Computed properties of PtIn2O4 (Imma)

This crystal was built from NiGa2O4 (Imma) by replacing Ga by In, then replacing Ni by Pt.

How was it computed?
The geometry is from PBEsol (VASP, 520 eV cutoff) under symmetry constraints. Values from the machine-learned potential PET-OMat-S follow a separate relaxation.

Computing times, on virtual CPUs of a shared Intel Xeon server
Method | k-points | One run
PBEsol (VASP) | 7×7×7 | not given
r2SCAN (GPAW) | 7×7×7 | 15 min on 8 CPUs
TASK (VASP) | 7×7×7 | not given
HSE06 (VASP) | 6×6×6 | not given
PET-OMat-S | n/a | under 1 s on 1 CPU
One run is the wall time to compute the 14-atom cell from scratch, at fixed geometry with those k-points, plus any analysis of its bands, orbitals and charges, which differs between methods. HSE06 (VASP) takes its exact exchange from every second k-point along each axis.

Where are the atoms?
data_PtIn2O4
_symmetry_space_group_name_H-M 'Imma'
_symmetry_Int_Tables_number 74
_cell_length_a 6.448
_cell_length_b 6.782
_cell_length_c 8.865
_cell_angle_alpha 90
_cell_angle_beta 90
_cell_angle_gamma 90
loop_
_atom_site_label
_atom_site_fract_x
_atom_site_fract_y
_atom_site_fract_z
O1 0 0.5552 0.2454
O2 0.228 0.75 0.0187
Pt1 0.25 0.25 0.75
In1 0 0 0
In2 0 0.25 0.3598

Pt has 6 O at 2.06 to 2.08 Å.

What does the calculation predict?
Formation energy (eV/atom): PBEsol gives −1.058
Volume per atom (Å³): PBEsol gives 13.85, PET-OMat-S gives 14.50
Bulk modulus (GPa): PET-OMat-S gives 114

It has no band gap in PBEsol. It has none in HSE06 either.

What is known of its stability?
At 0 K, PET-OMat-S finds no imaginary vibration at the zone centre.